Magnetic moments of Nb4V2Si5 (Ibam)

The starting structure is Materials Project mp-1191280.

VASP relaxed the atoms and the lattice in PBE, with PBE PAW potentials (Si, V_pv, Nb_pv), a 520 eV cutoff, Gaussian smearing of 0.1 eV and 5×5×5 k-points along the computed cell's own vectors. The spins are collinear and spin–orbit coupling is left out, so no moment has an orbital part. An atom's moment is the part within a sphere round it, so the atoms' moments needn't add up to the cell's.

Computing times, on virtual CPUs of a shared server
Method | k-points | Work | Runs | Total CPU time
PBE (VASP) | 5×5×5 | 1 cell of 22 atoms, relaxed | 4 | 4 h
A total includes any relaxation, mostly from another method's geometry, and further runs for band edges, spin states, other properties or references, whose cells and meshes can differ.

The PBE formation energy is against the pure elements, each relaxed by the same method, and has no fitted corrections. In a test on known compounds, such values lay typically 0.05 eV per atom from measured enthalpies, and over 0.18 in one case of ten. It doesn't show whether the crystal is stable against other compounds.

Net spin moment of the 22-atom cell: PBE gives 0.00 μB
Formation energy: PBE gives −0.640 eV/atom
Volume: PBE gives 14.85 Å³ per atom

In PBE the state given has no atom with a moment of 0.1 μB or more, and no gap or one of under 0.1 eV. Its spins started with sizes of 2.5 μB on V. The crystal was first relaxed from a start with parallel spins, and two other patterns of signs were then tried at that geometry. Both ended with much the same moments as the first. An order that wasn't tried may lie lower. The relaxation kept the symmetry of the atoms and their starting spins. Any distortions of under 0.02 Å were then averaged out.

The crystal is orthorhombic, Ibam (No. 72), with a = 7.887 Å, b = 16.493 Å, c = 5.022 Å. These and the sites are of the conventional cell, and the computed one has 22 atoms.

Element | Site | Position | Spin moment in PBE (μB)
Si | 8j | 0.2951, 0.2171, 0 | 0.00
Si | 8j | 0.4158, 0.4324, 0 | 0.00
Si | 4b | 0, 1/2, 1/4 | 0.00
V | 8g | 0, 0.1913, 1/4 | 0.00
Nb | 8j | 0.1146, 0.3562, 0 | 0.00
Nb | 8j | 0.2448, 0.0640, 0 | 0.00